Relaxed structures: Ru9Rh

The amount of Pd in Ru9Rh was varied, by putting it in place of one Ru atom (site 4 of 5) in cells of 40 and 10 atoms. In each cell the atoms and the lattice relaxed.

Ru9Rh (P-6m2), relaxed in LDA (Quantum ESPRESSO):
{"group": "P-6m2", "cell": {"a": 2.675, "c": 21.155}, "sites": [["Rh", "1b", 0, 0, 0.5], ["Ru", "1c", "1/3", "2/3", 0], ["Ru", "2g", 0, 0, 0.0996], ["Ru", "2g", 0, 0, 0.2998], ["Ru", "2h", "1/3", "2/3", 0.1999], ["Ru", "2h", "1/3", "2/3", 0.3981]]}

Pd substituting for Ru (site 4 of 5) in Ru9Rh (P-6m2), 2.78% Pd, relaxed in r2SCAN (VASP):
{"group": "P-6m2", "cell": {"a": 5.415, "c": 21.417}, "sites": [["Pd", "1a", 0, 0, 0], ["Rh", "1d", "1/3", "2/3", 0.5], ["Rh", "3k", 0.3332, 0.1666, 0.5], ["Ru", "2g", 0, 0, 0.2004], ["Ru", "2g", 0, 0, 0.398], ["Ru", "2h", "1/3", "2/3", 0.0993], ["Ru", "2h", "1/3", "2/3", 0.2998], ["Ru", "3j", 0.501, 0.0019, 0], ["Ru", "6n", 0.0002, 0.5001, 0.2002], ["Ru", "6n", 0.3336, 0.1668, 0.3001], ["Ru", "6n", 0.3348, 0.1674, 0.1016], ["Ru", "6n", 0.5, 0.0001, 0.3984]]}

Pd substituting for Ru (site 4 of 5) in Ru9Rh (P-6m2), 2.78% Pd, relaxed in PBEsol (VASP):
{"group": "P-6m2", "cell": {"a": 5.381, "c": 21.305}, "sites": [["Pd", "1a", 0, 0, 0], ["Rh", "1d", "1/3", "2/3", 0.5], ["Rh", "3k", 0.3332, 0.1666, 0.5], ["Ru", "2g", 0, 0, 0.2004], ["Ru", "2g", 0, 0, 0.3982], ["Ru", "2h", "1/3", "2/3", 0.0994], ["Ru", "2h", "1/3", "2/3", 0.2998], ["Ru", "3j", 0.5007, 0.0015, 0], ["Ru", "6n", 0.0002, 0.5001, 0.2002], ["Ru", "6n", 0.3336, 0.1668, 0.3001], ["Ru", "6n", 0.3348, 0.1674, 0.1014], ["Ru", "6n", 0.5, 0.0001, 0.3985]]}

Pd substituting for Ru (site 4 of 5) in Ru9Rh (P-6m2), 11.1% Pd, relaxed in r2SCAN (VASP):
10
Lattice="-1.3551 2.3471 0 -1.3551 -2.3471 0 0 0 21.549" pbc="T T T"
Pd -1.355 -0.782 0
Ru 0 0 2.274
Ru -1.355 -0.782 4.35
Ru 0 0 6.49
Ru -1.355 -0.782 8.605
Rh 0 0 10.775
Ru -1.355 -0.782 12.944
Ru 0 0 15.059
Ru -1.355 -0.782 17.199
Ru 0 0 19.275

Pd substituting for Ru (site 4 of 5) in Ru9Rh (P-6m2), 11.1% Pd, relaxed in PBEsol (VASP):
10
Lattice="-1.3466 2.3323 0 -1.3466 -2.3323 0 0 0 21.4176" pbc="T T T"
Pd -1.347 -0.777 0
Ru 0 0 2.248
Ru -1.347 -0.777 4.318
Ru 0 0 6.447
Ru -1.347 -0.777 8.553
Rh 0 0 10.709
Ru -1.347 -0.777 12.864
Ru 0 0 14.971
Ru -1.347 -0.777 17.099
Ru 0 0 19.169

Pd substituting for Ru (site 4 of 5) in Ru9Rh (P-6m2), 11.1% Pd, relaxed in LDA (Quantum ESPRESSO):
10
Lattice="-1.3388 2.3189 0 -1.3388 -2.3189 0 0 0 21.2925" pbc="T T T"
Pd -1.339 -0.773 0
Ru 0 0 2.235
Ru -1.339 -0.773 4.292
Ru 0 0 6.408
Ru -1.339 -0.773 8.501
Rh 0 0 10.646
Ru -1.339 -0.773 12.792
Ru 0 0 14.885
Ru -1.339 -0.773 17
Ru 0 0 19.057
